Relaxed structures: RbYS2

In RbYS2, every Rb atom was replaced by K or Cs. Each began in the structure of RbYS2, and the atoms and the lattice relaxed within its symmetry.

RbYS2 (P63/mmc), relaxed in r2SCAN (VASP):
{"group": "P6_3/mmc", "cell": {"a": 4.061, "c": 15.328}, "sites": [["Rb", "2c", "1/3", "2/3", 0.25], ["S", "4f", "1/3", "2/3", 0.5963], ["Y", "2a", 0, 0, 0]]}

RbYS2 (P63/mmc), relaxed in PBEsol (VASP):
{"group": "P6_3/mmc", "cell": {"a": 4.014, "c": 15.125}, "sites": [["Rb", "2c", "1/3", "2/3", 0.25], ["S", "4f", "1/3", "2/3", 0.597], ["Y", "2a", 0, 0, 0]]}

KYS2 (P63/mmc), relaxed in r2SCAN (VASP):
{"group": "P6_3/mmc", "cell": {"a": 4.033, "c": 14.712}, "sites": [["K", "2c", "1/3", "2/3", 0.25], ["S", "4f", "1/3", "2/3", 0.6011], ["Y", "2a", 0, 0, 0]]}

CsYS2 (P63/mmc), relaxed in r2SCAN (VASP):
{"group": "P6_3/mmc", "cell": {"a": 4.087, "c": 16.1}, "sites": [["Cs", "2c", "1/3", "2/3", 0.25], ["S", "4f", "1/3", "2/3", 0.591], ["Y", "2a", 0, 0, 0]]}

KYS2 (P63/mmc), held on the lattice of RbYS2, relaxed in r2SCAN (VASP):
{"group": "P6_3/mmc", "cell": {"a": 4.061, "c": 15.328}, "sites": [["K", "2c", "1/3", "2/3", 0.25], ["S", "4f", "1/3", "2/3", 0.5984], ["Y", "2a", 0, 0, 0]]}

KYS2 (P63/mmc), held on the lattice of RbYS2, relaxed in PBEsol (VASP):
{"group": "P6_3/mmc", "cell": {"a": 4.014, "c": 15.125}, "sites": [["K", "2c", "1/3", "2/3", 0.25], ["S", "4f", "1/3", "2/3", 0.5989], ["Y", "2a", 0, 0, 0]]}
